Relaxed structures from a DFT study of S on O's site in HfO2 (P21/c)

They can include metastable forms and reference structures, such as a clean host or a free molecule. Learned potentials proposed many of the starting structures, and made any amorphous part.

A periodic cell (Hf48O95S, charge +4), relaxed in r2SCAN:
144
Lattice="-4.249 10.3634 -5.2171 -4.249 -10.3634 -5.2171 -6.8419 0 10.4537" pbc="T T T"
Hf -7.712 0.07 -9.014
O -9.02 1.281 -7.856
O -8.656 -1.321 -7.736
S -6.331 2.588 -7.698
O -6.85 -4.288 -7.028
Hf -10.299 -0.24 -6.73
Hf -8.025 -2.794 -6.302
Hf -8.348 2.487 -6.186
O -6.384 3.504 -6.117
O -6.332 -1.578 -6.013
O -4.5 1.255 -5.422
O -4.442 -9.118 -5.323
O -4.511 -3.91 -5.326
O -9.715 1.254 -5.29
O -4.461 6.463 -5.325
O -9.119 -1.249 -5.12
O -7.236 1.575 -4.702
O -7.282 -3.443 -4.443
O -7.284 6.863 -4.434
Hf -5.616 -7.536 -4.13
Hf -10.69 -2.368 -4.124
Hf -5.604 -2.331 -4.141
Hf -5.553 2.764 -4.142
Hf -5.62 7.962 -4.133
Hf -8.494 -4.942 -3.717
Hf -3.499 -4.903 -3.688
Hf -8.474 0.2 -3.708
Hf -3.327 0.215 -3.693
Hf -8.47 5.397 -3.666
Hf -3.342 5.398 -3.678
O -6.781 4.217 -3.455
O -6.788 -6.035 -3.421
O -11.882 -0.872 -3.374
O -6.777 -0.89 -3.386
O -4.914 1.338 -2.769
O -10.061 -3.836 -2.72
O -4.957 -3.81 -2.722
O -10.025 1.326 -2.715
O -4.921 6.518 -2.731
O -4.554 -6.463 -2.467
O -9.546 -1.317 -2.497
O -4.441 -1.32 -2.506
O -9.566 3.843 -2.48
O -4.433 3.844 -2.512
O -7.648 0.952 -1.914
O -7.76 -4.265 -1.829
O -2.59 -4.309 -1.847
O -2.605 0.878 -1.825
O -7.702 6.048 -1.824
O -12.847 0.903 -1.717
Hf -6.112 -5.349 -1.508
Hf -11.119 -0.203 -1.53
Hf -5.998 -0.224 -1.526
Hf -5.984 4.965 -1.534
Hf -8.915 -2.776 -1.071
Hf -3.793 -2.797 -1.089
Hf -8.824 2.387 -1.132
Hf -3.784 2.376 -1.089
Hf -8.895 7.543 -1.078
O -7.204 -6.896 -0.773
O -7.207 -1.671 -0.772
O -2.079 -1.725 -0.803
O -7.154 3.483 -0.799
O -2.063 3.459 -0.787
O -7.188 8.635 -0.792
O -12.317 -1.67 -0.736
O -12.288 3.471 -0.678
O -10.494 -3.887 -0.093
O -5.352 -3.932 -0.115
O -10.412 1.27 -0.142
O -5.329 1.253 -0.127
O -10.459 6.425 -0.091
O -5.347 6.448 -0.128
O -9.997 -6.424 0.128
O -4.857 -1.273 0.112
O -9.995 -1.241 0.127
O -9.907 3.925 0.112
O -4.854 3.929 0.107
O -4.94 -6.435 0.165
O -8.203 -8.647 0.838
O -8.145 -3.482 0.795
O -13.277 -3.42 0.844
O -8.104 1.693 0.764
O -3.013 1.694 0.8
O -8.142 6.899 0.811
O -13.288 1.78 1.046
Hf -11.304 2.709 1.019
Hf -11.554 -2.374 1.106
Hf -6.418 -2.399 1.087
Hf -6.408 2.81 1.09
Hf -6.532 -7.568 1.156
Hf -9.342 -4.952 1.527
Hf -9.204 0.175 1.5
Hf -4.225 0.207 1.522
Hf -9.281 5.402 1.528
O -2.484 -0.873 1.812
O -7.611 4.288 1.826
O -7.66 -6.075 1.865
O -7.563 -0.918 1.852
O -12.761 -0.742 1.938
O -12.97 4.014 1.972
O -10.902 -3.862 2.514
O -5.787 -3.867 2.511
O -10.73 1.233 2.45
O -5.773 1.325 2.497
O -10.915 6.477 2.509
O -10.364 -1.404 2.734
O -5.262 -1.351 2.735
O -10.473 3.846 2.693
O -5.297 3.855 2.73
O -10.421 9.007 2.739
O -10.421 -6.526 2.757
O -8.575 -4.337 3.416
O -8.529 0.849 3.433
O -3.46 0.889 3.41
O -8.589 6.055 3.427
Hf -11.997 -5.392 3.706
Hf -6.861 -5.401 3.713
Hf -11.744 -0.315 3.724
Hf -6.831 -0.243 3.728
Hf -6.851 4.973 3.706
Hf -11.903 5.106 3.753
Hf -9.784 -7.933 4.145
Hf -9.702 2.36 4.112
Hf -4.669 2.37 4.136
Hf -9.717 7.57 4.14
Hf -9.712 -2.882 4.162
O -8.036 -1.753 4.448
O -8.053 3.48 4.425
O -6.226 1.252 5.119
O -10.791 -1.281 5.342
O -10.916 3.932 5.326
O -10.878 9.081 5.314
O -10.862 -6.43 5.379
O -5.728 -1.268 5.358
O -8.976 -3.596 6.032
O -9.041 1.731 6.014
Hf -7.294 -2.394 6.309
Hf -7.302 2.804 6.312
Hf -5.106 0.208 6.773
O -8.484 -0.896 7.036
O -8.485 4.307 7.044
O -6.661 1.335 7.732
Hf -7.753 -0.222 8.897

A periodic cell (Hf48O95S, charge -2), relaxed in r2SCAN:
144
Lattice="-4.249 10.3634 -5.2171 -4.249 -10.3634 -5.2171 -6.8419 0 10.4537" pbc="T T T"
Hf -7.618 0.23 -8.873
O -8.683 -1.397 -7.741
S -6.273 1.708 -7.373
O -6.847 -4.313 -7.035
Hf -10.151 -0.187 -6.723
Hf -8.033 -2.826 -6.301
Hf -8.191 2.413 -6.197
O -6.318 -1.735 -5.997
O -6.498 3.787 -5.782
O -4.517 -9.093 -5.334
O -4.489 -3.938 -5.337
O -4.423 1.223 -5.307
O -4.483 6.425 -5.34
O -9.767 1.285 -5.24
O -9.095 -1.295 -5.095
O -7.287 -3.473 -4.408
O -7.325 1.779 -4.373
O -7.278 6.878 -4.42
Hf -5.566 -7.537 -4.124
Hf -10.689 -2.367 -4.136
Hf -5.579 -2.371 -4.122
Hf -5.602 2.852 -4.132
Hf -5.567 7.984 -4.132
Hf -8.475 -4.961 -3.684
Hf -3.361 -4.957 -3.693
Hf -8.466 0.227 -3.733
Hf -3.348 0.227 -3.693
Hf -8.45 5.4 -3.669
Hf -3.355 5.387 -3.704
O -6.779 -6.048 -3.404
O -11.867 -0.88 -3.416
O -6.745 -0.859 -3.421
O -6.793 4.269 -3.282
O -5.007 -9.004 -2.744
O -10.043 -3.841 -2.713
O -4.943 -3.828 -2.718
O -10.031 1.34 -2.701
O -4.922 1.343 -2.721
O -4.925 6.485 -2.727
O -4.491 -6.468 -2.471
O -9.555 -1.325 -2.488
O -4.437 -1.32 -2.487
O -4.436 3.852 -2.492
O -9.567 3.853 -2.444
O -2.593 -4.222 -1.866
O -12.793 0.908 -1.911
O -7.739 -4.293 -1.8
O -7.716 0.879 -1.811
O -2.602 0.878 -1.808
O -7.709 6.066 -1.785
Hf -6.032 -5.377 -1.511
Hf -11.12 -0.2 -1.528
Hf -6.01 -0.199 -1.525
Hf -6.003 4.955 -1.49
Hf -8.905 -2.792 -1.076
Hf -3.786 -2.796 -1.087
Hf -8.9 2.371 -1.067
Hf -3.783 2.37 -1.086
Hf -8.869 7.558 -1.065
O -7.201 -6.88 -0.792
O -12.311 -1.688 -0.776
O -7.181 -1.711 -0.798
O -2.08 -1.698 -0.792
O -7.187 3.474 -0.752
O -2.072 3.472 -0.81
O -7.156 8.65 -0.796
O -10.47 -3.915 -0.106
O -5.349 -3.907 -0.118
O -10.43 1.239 -0.128
O -5.346 1.259 -0.115
O -10.462 6.43 -0.099
O -5.349 6.43 -0.1
O -9.983 -6.423 0.117
O -9.982 -1.271 0.124
O -4.865 -1.248 0.124
O -4.861 3.922 0.124
O -4.958 -6.398 0.181
O -9.994 3.897 0.163
O -13.169 1.511 0.535
O -8.191 -8.614 0.803
O -13.263 -3.478 0.806
O -8.145 -3.463 0.807
O -8.104 1.693 0.799
O -3.047 1.733 0.799
O -8.152 6.886 0.819
Hf -6.474 -7.549 1.137
Hf -11.562 -2.371 1.098
Hf -6.408 -2.388 1.09
Hf -11.617 2.737 1.139
Hf -6.423 2.805 1.102
Hf -9.335 -4.958 1.533
Hf -9.257 0.195 1.507
Hf -4.177 0.213 1.542
Hf -9.351 5.374 1.545
O -7.643 -6.045 1.848
O -7.562 -0.899 1.825
O -2.48 -0.878 1.81
O -7.617 4.298 1.828
O -12.734 4.359 1.796
O -12.768 -0.937 1.902
O -10.904 -3.851 2.503
O -5.773 -3.858 2.502
O -10.662 1.297 2.457
O -5.761 1.325 2.496
O -10.889 6.532 2.505
O -10.42 -6.506 2.718
O -10.376 -1.362 2.727
O -5.26 -1.351 2.733
O -5.304 3.85 2.732
O -10.409 9.04 2.736
O -10.421 3.857 2.77
O -8.586 -4.307 3.423
O -8.503 0.856 3.44
O -3.446 0.874 3.419
O -8.582 6.058 3.428
Hf -11.977 -5.408 3.706
Hf -6.878 -5.415 3.743
Hf -11.919 -0.299 3.711
Hf -6.833 -0.235 3.708
Hf -12.028 4.948 3.719
Hf -6.87 4.968 3.703
Hf -9.758 -8.021 4.109
Hf -9.739 2.348 4.13
Hf -4.63 2.362 4.127
Hf -9.77 7.558 4.144
Hf -9.747 -2.824 4.152
O -8.069 -6.886 4.447
O -8.03 -1.731 4.424
O -8.037 3.461 4.423
O -6.209 1.25 5.105
O -5.727 -1.273 5.343
O -10.851 9.095 5.334
O -10.83 -6.454 5.351
O -10.825 -1.286 5.366
O -10.848 3.897 5.354
O -9.017 -3.459 6.021
O -8.983 1.711 6.039
Hf -7.303 -2.38 6.319
Hf -7.29 2.812 6.306
Hf -5.079 0.218 6.727
O -8.475 -0.878 7.044
O -8.481 4.303 7.031
O -6.652 1.329 7.717
Hf -7.728 -0.219 8.938

A periodic cell (Hf48O95S, charge -1, atomic moments summing to 0.7 μB), relaxed in r2SCAN:
144
Lattice="-4.249 10.3634 -5.2171 -4.249 -10.3634 -5.2171 -6.8419 0 10.4537" pbc="T T T"
Hf -7.621 0.217 -8.959
O -8.66 -1.336 -7.727
S -6.345 1.614 -7.325
O -6.841 -4.288 -7.04
Hf -10.2 -0.19 -6.731
Hf -8.024 -2.797 -6.307
Hf -8.209 2.477 -6.184
O -6.318 -1.67 -6.002
O -6.498 3.777 -5.789
O -4.505 -9.104 -5.342
O -4.486 -3.935 -5.338
O -4.412 1.213 -5.316
O -9.732 1.29 -5.265
O -4.486 6.432 -5.341
O -9.101 -1.256 -5.103
O -7.278 -3.454 -4.423
O -7.321 1.76 -4.388
O -7.276 6.884 -4.425
Hf -5.577 -7.535 -4.122
Hf -10.691 -2.363 -4.136
Hf -5.574 -2.356 -4.123
Hf -5.602 2.854 -4.125
Hf -5.571 7.989 -4.133
Hf -3.361 -4.957 -3.693
Hf -8.472 -4.945 -3.697
Hf -8.472 0.235 -3.704
Hf -3.345 0.235 -3.695
Hf -8.455 5.414 -3.66
Hf -3.355 5.394 -3.704
O -6.776 -6.039 -3.411
O -11.866 -0.876 -3.417
O -6.753 -0.86 -3.408
O -6.795 4.271 -3.285
O -4.951 -9.022 -2.737
O -10.042 -3.835 -2.722
O -4.94 -3.82 -2.725
O -10.032 1.346 -2.704
O -4.92 1.35 -2.724
O -4.918 6.517 -2.726
O -4.499 -6.46 -2.468
O -9.556 -1.318 -2.489
O -4.439 -1.312 -2.493
O -4.44 3.863 -2.488
O -9.568 3.856 -2.438
O -2.593 -4.223 -1.866
O -12.794 0.917 -1.912
O -7.737 -4.277 -1.814
O -7.717 0.891 -1.806
O -2.599 0.887 -1.815
O -7.703 6.08 -1.791
Hf -6.044 -5.356 -1.514
Hf -11.124 -0.198 -1.527
Hf -6.01 -0.196 -1.522
Hf -6.002 4.964 -1.491
Hf -8.908 -2.782 -1.078
Hf -3.786 -2.79 -1.094
Hf -8.902 2.381 -1.061
Hf -3.782 2.377 -1.089
Hf -8.881 7.558 -1.067
O -7.195 -6.875 -0.796
O -12.314 -1.687 -0.784
O -7.186 -1.7 -0.794
O -2.079 -1.694 -0.79
O -2.072 3.478 -0.801
O -7.165 8.655 -0.798
O -7.193 3.492 -0.748
O -10.466 -3.915 -0.114
O -5.346 -3.895 -0.123
O -10.433 1.244 -0.128
O -5.343 1.268 -0.117
O -10.458 6.424 -0.1
O -5.338 6.453 -0.11
O -9.979 -6.424 0.116
O -9.984 -1.266 0.119
O -4.865 -1.242 0.119
O -4.862 3.934 0.121
O -4.961 -6.379 0.19
O -10.007 3.892 0.174
O -13.173 1.504 0.539
O -8.179 -8.623 0.791
O -13.259 -3.482 0.793
O -8.141 -3.467 0.801
O -8.103 1.7 0.798
O -3.038 1.729 0.798
O -8.149 6.886 0.815
Hf -6.479 -7.548 1.136
Hf -11.558 -2.38 1.085
Hf -6.411 -2.384 1.088
Hf -11.618 2.731 1.148
Hf -6.422 2.815 1.1
Hf -9.332 -4.957 1.527
Hf -9.252 0.201 1.496
Hf -4.192 0.218 1.533
Hf -9.35 5.374 1.545
O -7.646 -6.059 1.85
O -7.561 -0.893 1.823
O -2.482 -0.875 1.812
O -12.755 4.316 1.825
O -7.622 4.297 1.831
O -12.749 -0.939 1.886
O -10.9 -3.855 2.498
O -5.774 -3.852 2.502
O -10.681 1.283 2.459
O -5.759 1.333 2.496
O -10.89 6.524 2.503
O -10.423 -6.503 2.719
O -10.345 -1.377 2.72
O -5.259 -1.343 2.731
O -5.299 3.859 2.725
O -10.41 9.037 2.731
O -10.438 3.841 2.775
O -8.578 -4.316 3.416
O -8.508 0.859 3.438
O -3.449 0.884 3.411
O -8.581 6.055 3.422
Hf -11.981 -5.401 3.706
Hf -6.876 -5.422 3.744
Hf -11.839 -0.327 3.707
Hf -6.837 -0.231 3.708
Hf -12.025 4.953 3.725
Hf -6.866 4.97 3.698
Hf -9.76 -8.011 4.098
Hf -9.732 2.35 4.133
Hf -4.636 2.374 4.125
Hf -9.766 7.548 4.132
Hf -9.728 -2.842 4.151
O -8.024 -1.736 4.425
O -8.037 3.468 4.426
O -8.074 -6.886 4.459
O -6.206 1.254 5.103
O -5.725 -1.271 5.341
O -10.848 9.091 5.325
O -10.836 -6.46 5.358
O -10.805 -1.295 5.363
O -10.858 3.899 5.359
O -8.999 -3.483 6.015
O -8.98 1.714 6.039
Hf -7.296 -2.382 6.316
Hf -7.293 2.817 6.306
Hf -5.079 0.222 6.724
O -8.479 -0.885 7.041
O -8.488 4.304 7.037
O -6.65 1.332 7.712
Hf -7.735 -0.222 8.918

A periodic cell (Hf48O95S, charge +1, atomic moments summing to 0.8 μB), relaxed in r2SCAN:
144
Lattice="-4.249 10.3634 -5.2171 -4.249 -10.3634 -5.2171 -6.8419 0 10.4537" pbc="T T T"
Hf -7.634 0.155 -8.976
O -9.079 1.377 -7.938
O -8.657 -1.34 -7.711
O -6.896 -4.403 -7
Hf -10.255 -0.217 -6.718
Hf -7.997 -2.845 -6.307
S -7.117 0.422 -6.166
Hf -8.215 2.596 -6.243
O -6.132 -1.957 -6.124
O -6.343 3.4 -6.066
O -4.49 -9.138 -5.336
O -4.453 -3.98 -5.315
O -4.437 1.226 -5.328
O -9.7 1.303 -5.307
O -4.492 6.426 -5.337
O -9.168 -1.295 -5.091
O -7.303 -3.45 -4.402
O -7.31 6.926 -4.398
O -7.401 1.904 -4.276
Hf -5.593 -7.55 -4.138
Hf -10.706 -2.381 -4.123
Hf -5.565 -2.409 -4.145
Hf -5.567 2.82 -4.123
Hf -5.586 7.969 -4.133
Hf -8.497 -4.966 -3.705
Hf -3.351 -4.974 -3.691
Hf -8.469 0.194 -3.719
Hf -3.334 0.216 -3.68
Hf -8.47 5.426 -3.664
Hf -3.353 5.378 -3.696
O -6.775 -6.04 -3.425
O -11.874 -0.879 -3.39
O -6.735 -0.875 -3.449
O -6.723 4.363 -3.445
O -10.058 -3.847 -2.717
O -4.93 -3.835 -2.722
O -10.05 1.321 -2.704
O -4.93 1.335 -2.736
O -4.912 6.52 -2.722
O -4.496 -6.446 -2.497
O -9.549 -1.33 -2.494
O -4.431 -1.332 -2.502
O -9.549 3.838 -2.482
O -4.444 3.833 -2.505
O -7.764 -4.295 -1.811
O -2.624 -4.334 -1.788
O -7.734 0.836 -1.809
O -12.85 0.853 -1.762
O -2.615 0.855 -1.802
O -7.725 6.049 -1.791
Hf -6.079 -5.34 -1.527
Hf -11.121 -0.218 -1.51
Hf -6.009 -0.226 -1.532
Hf -6.005 4.963 -1.524
Hf -8.92 -2.789 -1.072
Hf -3.791 -2.801 -1.089
Hf -8.891 2.357 -1.093
Hf -3.791 2.363 -1.086
Hf -8.908 7.554 -1.07
O -7.191 -6.893 -0.796
O -12.306 -1.727 -0.768
O -7.183 -1.729 -0.808
O -2.059 -1.738 -0.809
O -7.174 3.447 -0.823
O -2.057 3.425 -0.815
O -7.199 8.652 -0.803
O -10.483 -3.92 -0.098
O -5.363 -3.908 -0.113
O -5.35 1.244 -0.12
O -10.463 1.251 -0.096
O -10.469 6.421 -0.1
O -5.351 6.42 -0.118
O -9.978 -6.436 0.124
O -4.927 -6.383 0.141
O -9.989 -1.255 0.116
O -4.866 -1.258 0.114
O -9.982 3.908 0.13
O -4.868 3.913 0.109
O -8.189 -8.638 0.832
O -8.16 -3.466 0.814
O -8.141 1.715 0.8
O -3.041 1.713 0.808
O -8.166 6.89 0.812
O -13.287 -3.449 0.85
O -13.29 1.703 0.908
Hf -6.482 -7.576 1.125
Hf -11.563 -2.387 1.103
Hf -6.438 -2.379 1.085
Hf -11.551 2.783 1.11
Hf -6.43 2.801 1.083
Hf -9.334 -4.973 1.532
Hf -9.294 0.211 1.504
Hf -4.214 0.207 1.528
Hf -9.33 5.378 1.531
O -7.627 -6.06 1.832
O -7.59 -0.862 1.797
O -2.465 -0.854 1.811
O -12.726 4.302 1.818
O -7.609 4.3 1.808
O -12.703 -0.82 1.881
O -10.906 -3.88 2.515
O -5.794 -3.85 2.509
O -10.893 1.28 2.524
O -5.778 1.33 2.495
O -10.9 6.488 2.51
O -10.412 -6.543 2.747
O -10.31 -1.419 2.697
O -5.293 -1.34 2.73
O -10.42 3.813 2.736
O -5.3 3.845 2.725
O -10.414 9.004 2.745
O -8.58 -4.357 3.434
O -8.592 0.844 3.425
O -3.462 0.875 3.417
O -8.591 6.032 3.434
Hf -11.979 -5.423 3.709
Hf -6.86 -5.427 3.718
Hf -11.712 -0.329 3.734
Hf -6.863 -0.23 3.705
Hf -11.991 4.95 3.701
Hf -6.864 4.961 3.701
Hf -4.652 2.37 4.135
Hf -9.76 7.529 4.143
Hf -9.77 -8 4.164
Hf -9.716 -2.88 4.158
Hf -9.735 2.37 4.152
O -8.046 -6.936 4.448
O -8.021 -1.754 4.417
O -8.032 3.45 4.421
O -6.22 1.246 5.106
O -5.729 -1.264 5.35
O -10.867 3.914 5.337
O -10.843 9.096 5.346
O -10.847 -6.473 5.366
O -10.769 -1.292 5.354
O -9.005 1.723 6.048
O -8.999 -3.482 6.052
Hf -7.288 -2.39 6.32
Hf -7.287 2.797 6.318
Hf -5.09 0.204 6.762
O -8.465 -0.877 7.031
O -8.468 4.308 7.022
O -6.652 1.319 7.728
Hf -7.738 -0.231 8.913

A periodic cell (Hf48O95S, charge +3, atomic moments summing to 0.8 μB), relaxed in r2SCAN:
144
Lattice="-4.249 10.3634 -5.2171 -4.249 -10.3634 -5.2171 -6.8419 0 10.4537" pbc="T T T"
Hf -7.708 0.106 -9.014
O -9.07 1.284 -7.864
O -8.659 -1.32 -7.726
S -6.241 2.268 -7.423
O -6.853 -4.281 -7.032
Hf -10.304 -0.253 -6.734
Hf -8.018 -2.788 -6.298
Hf -8.4 2.452 -6.186
O -6.366 3.37 -6.18
O -6.332 -1.582 -6
O -4.498 1.261 -5.379
O -4.486 -9.112 -5.322
O -4.489 -3.915 -5.327
O -9.739 1.237 -5.281
O -4.461 6.473 -5.35
O -9.121 -1.247 -5.108
O -7.283 1.63 -4.62
O -7.274 -3.439 -4.432
O -7.301 6.9 -4.41
Hf -5.595 -7.525 -4.128
Hf -10.693 -2.36 -4.118
Hf -5.577 -2.349 -4.125
Hf -5.552 2.763 -4.094
Hf -5.609 7.962 -4.145
Hf -8.483 -4.937 -3.709
Hf -3.369 -4.942 -3.692
Hf -8.474 0.201 -3.681
Hf -3.329 0.225 -3.686
Hf -8.477 5.413 -3.665
Hf -3.352 5.408 -3.697
O -6.771 4.252 -3.477
O -6.771 -6.023 -3.42
O -11.871 -0.859 -3.385
O -6.763 -0.879 -3.385
O -10.047 -3.825 -2.717
O -4.923 -3.82 -2.712
O -10.03 1.348 -2.706
O -4.92 1.345 -2.741
O -4.924 6.52 -2.74
O -4.515 -6.492 -2.469
O -9.55 -1.308 -2.482
O -4.435 -1.314 -2.5
O -4.438 3.846 -2.503
O -9.569 3.862 -2.473
O -7.679 0.932 -1.864
O -2.617 -4.357 -1.766
O -7.75 -4.267 -1.815
O -12.852 0.887 -1.754
O -2.612 0.882 -1.811
O -7.71 6.05 -1.817
Hf -6.078 -5.336 -1.525
Hf -11.118 -0.18 -1.509
Hf -6.005 -0.218 -1.515
Hf -5.991 4.976 -1.53
Hf -8.916 -2.771 -1.063
Hf -3.798 -2.799 -1.086
Hf -8.87 2.397 -1.099
Hf -3.776 2.387 -1.072
Hf -8.905 7.55 -1.079
O -7.173 -6.903 -0.789
O -7.2 -1.684 -0.778
O -2.07 -1.733 -0.822
O -7.162 3.487 -0.808
O -2.059 3.475 -0.784
O -7.187 8.626 -0.797
O -12.315 -1.658 -0.735
O -10.494 -3.882 -0.092
O -5.358 -3.924 -0.105
O -10.439 1.289 -0.121
O -5.329 1.263 -0.119
O -10.464 6.443 -0.092
O -5.342 6.452 -0.127
O -9.986 -6.411 0.13
O -4.862 -1.261 0.113
O -9.993 -1.233 0.135
O -9.948 3.94 0.126
O -4.856 3.939 0.11
O -4.927 -6.428 0.165
O -8.203 -8.619 0.842
O -8.158 -3.456 0.814
O -13.278 -3.418 0.839
O -8.107 1.719 0.777
O -3.018 1.717 0.814
O -8.143 6.905 0.809
O -13.264 1.678 0.915
Hf -11.562 -2.355 1.112
Hf -6.428 -2.379 1.096
Hf -11.454 2.806 1.078
Hf -6.411 2.822 1.087
Hf -6.534 -7.544 1.164
Hf -9.35 -4.938 1.536
Hf -9.237 0.218 1.496
Hf -4.221 0.218 1.522
Hf -9.286 5.403 1.524
O -7.65 -6.034 1.846
O -7.569 -0.881 1.833
O -2.482 -0.866 1.801
O -7.596 4.313 1.819
O -12.683 4.405 1.76
O -12.771 -0.773 1.944
O -10.907 -3.84 2.514
O -5.793 -3.848 2.515
O -10.737 1.266 2.466
O -5.768 1.343 2.496
O -10.884 6.519 2.51
O -10.376 -1.371 2.742
O -5.265 -1.338 2.731
O -10.4 3.845 2.729
O -5.288 3.866 2.732
O -10.418 9.029 2.736
O -10.425 -6.512 2.754
O -8.593 -4.33 3.446
O -8.527 0.871 3.434
O -3.47 0.878 3.419
O -8.578 6.069 3.427
Hf -11.988 -5.379 3.711
Hf -6.872 -5.392 3.726
Hf -11.779 -0.293 3.729
Hf -6.832 -0.219 3.715
Hf -6.85 4.985 3.707
Hf -11.9 5.1 3.655
Hf -9.778 -7.957 4.146
Hf -9.697 2.372 4.123
Hf -4.658 2.384 4.136
Hf -9.721 7.577 4.139
Hf -9.721 -2.843 4.166
O -8.024 -1.73 4.43
O -8.043 3.49 4.432
O -8.035 -6.927 4.45
O -6.222 1.268 5.118
O -10.803 -1.259 5.346
O -5.717 -1.251 5.347
O -10.963 3.938 5.322
O -10.871 9.101 5.316
O -10.837 -6.441 5.382
O -9.04 1.75 6.033
O -9.022 -3.442 6.069
Hf -7.288 -2.36 6.304
Hf -7.297 2.82 6.32
Hf -5.097 0.219 6.768
O -8.467 -0.85 7.025
O -8.491 4.321 7.039
O -6.661 1.346 7.735
Hf -7.751 -0.212 8.901

A periodic cell (Hf48O95S, charge +6), relaxed in r2SCAN:
144
Lattice="-4.249 10.3634 -5.2171 -4.249 -10.3634 -5.2171 -6.8419 0 10.4537" pbc="T T T"
Hf -7.746 -0.04 -8.981
O -8.957 1.247 -7.806
O -8.665 -1.374 -7.742
O -6.887 -4.304 -7.044
Hf -10.308 -0.25 -6.738
O -6.252 2.99 -6.71
Hf -8.071 -2.84 -6.286
Hf -8.424 2.463 -6.157
O -6.259 -6.906 -6.011
O -6.351 -1.693 -5.991
O -4.445 6.428 -5.368
O -4.49 -3.948 -5.328
O -9.74 1.244 -5.262
O -4.519 1.163 -5.314
O -9.113 -1.246 -5.123
O -7.26 1.673 -4.669
O -7.296 -3.471 -4.425
O -7.318 6.884 -4.426
Hf -5.637 7.917 -4.168
Hf -5.559 -7.524 -4.142
Hf -5.593 -2.42 -4.08
Hf -10.679 -2.338 -4.114
Hf -5.534 2.703 -4.041
Hf -8.488 -4.967 -3.709
Hf -3.336 -4.974 -3.718
Hf -8.468 0.185 -3.677
Hf -3.319 0.193 -3.659
Hf -8.468 5.39 -3.675
Hf -3.372 5.408 -3.711
O -6.768 4.223 -3.523
O -6.752 -6.039 -3.436
O -6.742 -0.873 -3.414
O -11.87 -0.832 -3.37
O -4.896 -3.852 -2.713
O -10.037 -3.817 -2.722
O -10.035 1.346 -2.67
O -4.893 1.332 -2.696
O -4.947 6.492 -2.747
O -4.487 -6.527 -2.49
O -9.54 -1.29 -2.499
O -4.434 -1.332 -2.49
O -4.426 3.831 -2.525
O -9.574 3.855 -2.518
O -7.65 0.944 -1.9
O -7.745 -4.284 -1.817
O -2.586 0.867 -1.802
O -7.716 6.041 -1.827
O -2.624 -4.468 -1.747
O -12.869 0.915 -1.693
Hf -6.078 -5.354 -1.544
Hf -11.138 -0.158 -1.505
Hf -5.981 -0.223 -1.514
Hf -5.992 4.968 -1.545
Hf -8.9 -2.767 -1.093
Hf -3.793 -2.829 -1.098
Hf -8.835 2.393 -1.137
Hf -3.749 2.383 -1.059
Hf -8.893 7.578 -1.096
O -2.062 -1.778 -0.862
O -7.164 -6.925 -0.798
O -7.188 -1.68 -0.801
O -7.144 3.464 -0.843
O -7.179 8.641 -0.798
O -12.323 -1.644 -0.737
O -10.489 -3.861 -0.104
O -5.37 -3.933 -0.115
O -5.303 1.252 -0.102
O -5.365 6.431 -0.124
O -10.492 1.335 -0.007
O -9.872 4.043 0.024
O -9.988 -6.391 0.097
O -4.931 -6.43 0.141
O -4.843 -1.277 0.108
O -9.988 -1.218 0.101
O -4.843 3.922 0.093
O -8.115 1.714 0.74
O -13.285 -3.4 0.848
O -8.16 -3.423 0.8
O -2.962 1.695 0.81
O -8.138 6.968 0.8
O -8.243 -8.603 0.855
Hf -11.337 3.057 0.905
Hf -11.557 -2.359 1.084
Hf -6.405 -2.391 1.059
Hf -6.404 2.815 1.069
Hf -6.555 -7.553 1.161
Hf -9.349 -4.907 1.497
Hf -9.188 0.167 1.45
Hf -4.211 0.216 1.518
O -13.344 1.904 1.524
Hf -9.219 5.466 1.519
O -12.593 4.462 1.674
O -7.651 -6.01 1.811
O -2.463 -0.87 1.79
O -7.562 -0.84 1.776
O -7.564 4.338 1.786
O -12.76 -0.745 1.928
O -10.908 -3.815 2.507
O -5.786 -3.84 2.495
O -5.793 1.343 2.494
O -10.866 6.543 2.502
O -10.444 -6.48 2.69
O -10.4 -1.309 2.728
O -5.311 -1.318 2.727
O -11.316 1.604 2.661
O -10.31 3.879 2.658
O -5.28 3.858 2.717
O -10.404 9.041 2.725
S -12.841 1.735 2.945
O -8.779 0.899 3.335
O -8.588 -4.315 3.415
O -3.468 0.879 3.412
O -8.549 6.091 3.414
Hf -6.844 -5.312 3.637
Hf -11.873 5.106 3.569
Hf -12.013 -5.351 3.686
Hf -6.861 -0.186 3.699
Hf -6.822 5.007 3.685
Hf -11.825 -0.457 3.874
Hf -9.839 -7.897 4.016
Hf -4.662 2.389 4.123
Hf -9.716 7.576 4.135
Hf -9.709 -2.853 4.166
Hf -9.706 2.462 4.221
O -8.052 -6.914 4.411
O -8.053 -1.681 4.404
O -8.056 3.515 4.423
O -6.21 -3.871 5.098
O -6.275 1.292 5.085
O -11.151 -9.123 5.16
O -11.076 3.876 5.249
O -10.783 -6.464 5.345
O -5.729 -1.207 5.316
O -10.903 9.053 5.298
O -10.805 -1.348 5.395
O -9.058 1.775 6.044
O -9.017 -3.431 6.06
Hf -7.277 -2.352 6.274
Hf -7.294 2.844 6.296
Hf -5.105 0.21 6.763
O -8.443 -0.836 7.017
O -8.51 4.335 7.006
O -6.666 1.371 7.717
Hf -7.74 -0.231 8.899
